Computed properties of TaNi4Ga (C2/m)

The starting structure is a calculated one from the Alexandria database (agm003743106).

How was it computed?
r2SCAN: meta-GGA DFT (our DFT code), gave the structure
HSE06: hybrid DFT (our DFT code), at the r2SCAN geometry
PBEsol: plane-wave DFT (our DFT code), relaxed for itself

Computing times, on virtual CPUs of a shared AMD EPYC server
Method | k-points | One run
r2SCAN (our DFT code) | 10×10×9 | 98 s on 1 CPU
r2SCAN (VASP) | 10×10×9 | not given
PBEsol (our DFT code) | 10×10×9 | 67 s on 1 CPU
r2SCAN+rVV10 (our DFT code) | 10×10×9 | 3.4 min on 4 CPUs
HISS (our DFT code) | 10×10×9 | 2.2 min on 8 CPUs
HSE06 (our DFT code) | 10×10×9 | 73 s on 8 CPUs
One run is the wall time to compute the 6-atom cell from scratch, at fixed geometry with those k-points, plus any analysis of its bands, orbitals and charges, which differs between methods.

The properties listed below are for a state with no moment on Ni. HSE06 tends to make a metal's bands too wide and its moments too large, so a GGA is often nearer to measurement. The density of states is a broadened average over interpolated bands, and can be 20% or more from the value at the Fermi level itself.

Where are the atoms?
The crystal is monoclinic (C2/m). Its primitive cell in JSON:
{"lattice_angstrom": [[2.1854, -3.9086, 0.0077], [2.1854, 3.9086, 0.0077], [-1.056, 0.0, 4.2413]], "species": ["Ni", "Ni", "Ni", "Ni", "Ga", "Ta"], "fractional": [[0.6662, 0.3338, 0.0], [0.3338, 0.6662, 0.0], [0.8318, 0.1682, 0.5], [0.1682, 0.8318, 0.5], [0.5, 0.5, 0.5], [0.0, 0.0, 0.0]]}

What does the calculation predict?
Property | r2SCAN | HSE06 | PBEsol
Formation energy (eV/atom) | −0.278 | n/a | −0.327
Volume per atom (Å³) | 12.09 | n/a | 11.98
Bulk modulus (GPa) | n/a | n/a | 217
Density of states at E_F (states/eV per atom) | 0.51 | 0.31 | 0.52
Shear modulus (GPa) | n/a | n/a | 78

It has no band gap in r2SCAN, and the states at the Fermi level are mainly Ni d. It has none in HISS or HSE06 either. The machine-learned potential MACE-MPA-0 disagrees on the shear modulus, giving 54 GPa.

What is known of its stability?
At 0 K, PBEsol finds no imaginary vibration at the zone centre, though the machine-learned potential MACE-MPA-0 finds it unstable, with imaginary vibration at the zone centre (down to 33i cm⁻¹).